Computed properties of PbSi4C (P3m1)

This crystal was modelled from SnSi4C (P3m1; itself made from Si by substitution) by replacing Sn by Pb.

Method
Structure relaxed by r2SCAN+rVV10 in the program VASP. Also run on that structure: the hybrid HSE06 (VASP). Relaxed separately: BEEF-vdW (VASP) and LDA (GPAW).

Computing times, on virtual CPUs of a shared Intel Xeon server
Method | k-points | One run
r2SCAN+rVV10 (VASP) | 11×11×2 | not given
BEEF-vdW (VASP) | 11×11×2 | not given
LDA (GPAW) | 11×11×2 | 2.2 min on 4 CPUs
r2SCAN (VASP) | 11×11×2 | not given
HSE06 (VASP) | 10×10×2 | not given
One run is the wall time to compute the 12-atom cell from scratch, at fixed geometry with those k-points, plus any analysis of its bands, orbitals and charges, which differs between methods. HSE06 (VASP) takes its exact exchange from every second k-point along each axis.

The formation energy's elemental references include diamond-cubic C. HSE06 tends to make a metal's bands too wide and its moments too large, so a GGA is often nearer to measurement. BEEF-vdW is a GGA with nonlocal correlation for dispersion forces, fitted with surface chemistry in mind. The density of states is a broadened average over interpolated bands, and can be 20% or more from the value at the Fermi level itself.

Structure
The crystal is trigonal (P3m1). Its primitive cell in POSCAR format:
PbSi4C
1.0
-1.7159 -2.972 0
3.4318 0 0
0 0 21.8033
C Si Pb
2 8 2
Direct
0.6667 0.3333 0.703
0 0 0.4372
0 0 0.8359
0.3333 0.6667 0.8837
0 0 0.7285
0.3333 0.6667 0.5665
0.6667 0.3333 0.6152
0.3333 0.6667 0.4579
0.3333 0.6667 0.99
0.6667 0.3333 0.0406
0.6667 0.3333 0.1665
0 0 0.325

Properties
Property | Method and value
Formation energy (eV/atom) | r2SCAN+rVV10 gives 0.283, BEEF-vdW gives 0.294, LDA gives 0.290
Volume per atom (Å³) | r2SCAN+rVV10 gives 18.53, BEEF-vdW gives 19.20, LDA gives 17.76
Density of states within 0.4 eV of E_F (states/eV per atom) | r2SCAN+rVV10 gives 0.17, HSE06 gives 0.13, BEEF-vdW gives 0.17, LDA gives 0.22

It has no band gap in r2SCAN+rVV10, and the states at the Fermi level are mainly Si p and Pb p. It has none in HSE06 either.

Stability
In r2SCAN+rVV10 it is unstable against its elements.